MnFe8Pt3 (P2/m)

The starting structure is that of Fe3Pt (Pm-3m), with 1/9 of the Fe replaced by Mn in one ordered arrangement.

Our DFT code relaxed the cell in PBEsol, with our DFT code's soft PAW datasets, plane waves to 420 eV, Gaussian smearing of 0.1 eV. A copy was also relaxed with the hybrid HSE06 (our DFT code).

Computing times, on virtual CPUs of a shared AMD EPYC server
Method | k-points | One run
PBEsol (our DFT code) | 6×8×4 | 2.5 min on 2 CPUs
OFR2 (VASP) | 6×8×4 | not given
r2SCAN (our DFT code) | 6×8×4 | 2 min on 2 CPUs
HISS (our DFT code) | 6×8×4 | 2.6 min on 16 CPUs
HSE06 (our DFT code) | 6×8×4 | 4.4 min on 16 CPUs
PBEsol+DMFT (w2dynamics) | 10×8×4 | not given
One run is the wall time to compute the 12-atom cell from scratch, at fixed geometry with those k-points, plus any analysis of its bands, orbitals and charges, which differs between methods. DMFT's k-points and times are for primitive cells, which can have fewer atoms, and one run covers its bands and all the iterations of its loop.

The formation energy's elemental references include antiferromagnetic fcc Mn. HSE06 tends to make a metal's bands too wide and its moments too large, so a GGA is often nearer to measurement. Bulk MnFe8Pt3 was computed with parallel spins. At its relaxed geometry under PBEsol, the lower of two antiparallel starts ends about 35 meV per magnetic atom lower, so the moment, gap and stability given are not the ground state's. A review of the runs doubts the bulk modulus from r2SCAN (our DFT code), as this method may have relaxed the cell to another structure than the given one.

The crystal is monoclinic (P2/m). Its primitive cell in JSON:
{"lattice_angstrom": [[5.1765, 0.0, 0.1435], [0.0, 3.7167, 0.0], [-2.3726, 0.0, 7.7017]], "species": ["Mn", "Fe", "Fe", "Fe", "Fe", "Fe", "Fe", "Fe", "Fe", "Pt", "Pt", "Pt"], "fractional": [[0.0, 0.5, 0.5], [0.352, 0.0, 0.6686], [0.5, 0.5, 0.5], [0.6875, 0.5, 0.8391], [0.648, 0.0, 0.3314], [0.8172, 0.5, 0.1691], [0.0, 0.0, 0.0], [0.1828, 0.5, 0.8309], [0.3125, 0.5, 0.1609], [0.8462, 0.0, 0.6666], [0.1538, 0.0, 0.3334], [0.5, 0.0, 0.0]]}

Property | Method and value
Formation energy (eV/atom) | PBEsol gives −0.013
Spin moment per atom (μB) | PBEsol gives 2.02, HSE06 gives 2.53
Volume per atom (Å³) | PBEsol gives 12.45
Bulk modulus (GPa) | PBEsol gives 157

It has no band gap in PBEsol, and the states at the Fermi level are mainly Fe d. It has none in HSE06 either. r2SCAN in our DFT code disagrees on the formation energy, giving −0.192 eV/atom. Dynamical mean-field theory (PBEsol+DMFT in w2dynamics; U = 6.6 eV and J = 0.82 eV on Fe d; U = 6 eV and J = 0.76 eV on Mn d) describes the paramagnet at 600 K. Such results depend on U and J. The paramagnet is a metal whose carriers scatter off the localised d electrons of Mn, so no mass enhancement is given. It has unscreened d moments of up to 3.1 μB.

At 0 K, PBEsol finds no imaginary vibration at the zone centre.